Relaxed structures: KF2

In KF2, every F atom was replaced by Br or I. Each began in the structure of KF2, and the atoms and the lattice relaxed within its symmetry.

KF2 (R-3m), relaxed in r2SCAN (our DFT code):
{"group": "R-3m", "cell": {"a": 4.313, "c": 23.445}, "sites": [["F", "6c", 0, 0, 0.0354], ["F", "6c", 0, 0, 0.1233], ["K", "6c", 0, 0, 0.2351]]}

KF2 (R-3m), relaxed in optPBE-vdW (VASP):
{"group": "R-3m", "cell": {"a": 4.319, "c": 23.718}, "sites": [["F", "6c", 0, 0, 0.0369], ["F", "6c", 0, 0, 0.1245], ["K", "6c", 0, 0, 0.2385]]}

KF2 (R-3m), relaxed in LDA (VASP):
{"group": "R-3m", "cell": {"a": 4.159, "c": 22.523}, "sites": [["F", "6c", 0, 0, 0.0374], ["F", "6c", 0, 0, 0.1253], ["K", "6c", 0, 0, 0.2379]]}

KF2 (R-3m), relaxed in r2SCAN+D3(BJ)-ATM (our DFT code):
{"group": "R-3m", "cell": {"a": 4.29, "c": 23.345}, "sites": [["F", "6c", 0, 0, 0.0356], ["F", "6c", 0, 0, 0.1237], ["K", "6c", 0, 0, 0.2356]]}

KF2 (R-3m), relaxed in WC (SIESTA):
{"group": "R-3m", "cell": {"a": 4.295, "c": 23.274}, "sites": [["F", "6c", 0, 0, 0.0367], ["F", "6c", 0, 0, 0.1237], ["K", "6c", 0, 0, 0.2372]]}

KBr2 (R-3m), unstable to distortion according to a learned potential, relaxed in r2SCAN (our DFT code):
{"group": "R-3m", "cell": {"a": 5.361, "c": 32.951}, "sites": [["Br", "6c", 0, 0, 0.0375], ["Br", "6c", 0, 0, 0.1271], ["K", "6c", 0, 0, 0.2308]]}

KBr2 (R-3m), unstable to distortion according to a learned potential, relaxed in PBEsol (our DFT code):
{"group": "R-3m", "cell": {"a": 5.306, "c": 32.4}, "sites": [["Br", "6c", 0, 0, 0.0383], ["Br", "6c", 0, 0, 0.1274], ["K", "6c", 0, 0, 0.2322]]}

KBr2 (R-3m), unstable to distortion according to a learned potential, relaxed in optPBE-vdW (VASP):
{"group": "R-3m", "cell": {"a": 5.245, "c": 33.298}, "sites": [["Br", "6c", 0, 0, 0.0385], ["Br", "6c", 0, 0, 0.1277], ["K", "6c", 0, 0, 0.2365]]}

KBr2 (R-3m), unstable to distortion according to a learned potential, relaxed in r2SCAN+D3(BJ)-ATM (our DFT code):
{"group": "R-3m", "cell": {"a": 5.263, "c": 32.654}, "sites": [["Br", "6c", 0, 0, 0.0381], ["Br", "6c", 0, 0, 0.1279], ["K", "6c", 0, 0, 0.2332]]}

KI2 (R-3m), relaxed in r2SCAN (our DFT code):
{"group": "R-3m", "cell": {"a": 5.641, "c": 36.985}, "sites": [["I", "6c", 0, 0, 0.0389], ["I", "6c", 0, 0, 0.1283], ["K", "6c", 0, 0, 0.2347]]}

KI2 (R-3m), relaxed in PBEsol (our DFT code):
{"group": "R-3m", "cell": {"a": 5.572, "c": 36.191}, "sites": [["I", "6c", 0, 0, 0.0398], ["I", "6c", 0, 0, 0.1291], ["K", "6c", 0, 0, 0.2356]]}

KI2 (R-3m), relaxed in optPBE-vdW (VASP):
{"group": "R-3m", "cell": {"a": 5.464, "c": 37.791}, "sites": [["I", "6c", 0, 0, 0.0392], ["I", "6c", 0, 0, 0.1276], ["K", "6c", 0, 0, 0.2412]]}

KI2 (R-3m), relaxed in LDA (VASP):
{"group": "R-3m", "cell": {"a": 5.312, "c": 35.688}, "sites": [["I", "6c", 0, 0, 0.0406], ["I", "6c", 0, 0, 0.1304], ["K", "6c", 0, 0, 0.2393]]}

KI2 (R-3m), relaxed in r2SCAN+D3(BJ)-ATM (our DFT code):
{"group": "R-3m", "cell": {"a": 5.493, "c": 36.883}, "sites": [["I", "6c", 0, 0, 0.0393], ["I", "6c", 0, 0, 0.1285], ["K", "6c", 0, 0, 0.2382]]}

KI2 (R-3m), relaxed in WC (SIESTA):
{"group": "R-3m", "cell": {"a": 5.501, "c": 36.394}, "sites": [["I", "6c", 0, 0, 0.0405], ["I", "6c", 0, 0, 0.13], ["K", "6c", 0, 0, 0.2386]]}
